Relaxed structures: GeSiCSn

In GeSiCSn, every Ge atom was replaced by Nb or Pb. Each began in the structure of GeSiCSn, and the atoms and the lattice relaxed within its symmetry.

GeSiCSn (Cm), unstable to distortion according to a learned potential, relaxed in PBEsol:
{"group": "Cm", "cell": {"a": 24.212, "b": 3.167, "c": 5.683, "beta": 102.23}, "sites": [["C", "2a", 0.06, 0.5, 0.6949], ["C", "2a", 0.1022, 0, 0.2902], ["C", "2a", 0.4673, 0, 0.1083], ["Ge", "2a", 0.1899, 0, 0.856], ["Ge", "2a", 0.2449, 0.5, 0.5921], ["Ge", "2a", 0.3863, 0.5, 0.5865], ["Si", "2a", 0.095, 0, 0.6156], ["Si", "2a", 0.1789, 0, 0.2769], ["Si", "2a", 0.4251, 0.5, 0.0163], ["Sn", "2a", 0.0563, 0.5, 0.0786], ["Sn", "2a", 0.3229, 0.5, 0.1318], ["Sn", "2a", 0.4711, 0, 0.5027]]}

NbSiCSn (Cm), held on the lattice of GeSiCSn, relaxed in PBEsol:
{"group": "Cm", "cell": {"a": 24.212, "b": 3.167, "c": 5.683, "beta": 102.23}, "sites": [["C", "2a", 0.0585, 0.5, 0.7252], ["C", "2a", 0.099, 0, 0.3188], ["C", "2a", 0.4676, 0, 0.155], ["Nb", "2a", 0.2156, 0, 0.8259], ["Nb", "2a", 0.2527, 0.5, 0.4564], ["Nb", "2a", 0.3661, 0.5, 0.6125], ["Si", "2a", 0.0982, 0, 0.6586], ["Si", "2a", 0.1716, 0, 0.27], ["Si", "2a", 0.4329, 0.5, 0.0167], ["Sn", "2a", 0.0547, 0.5, 0.1082], ["Sn", "2a", 0.3184, 0.5, 0.0606], ["Sn", "2a", 0.4646, 0, 0.5421]]}
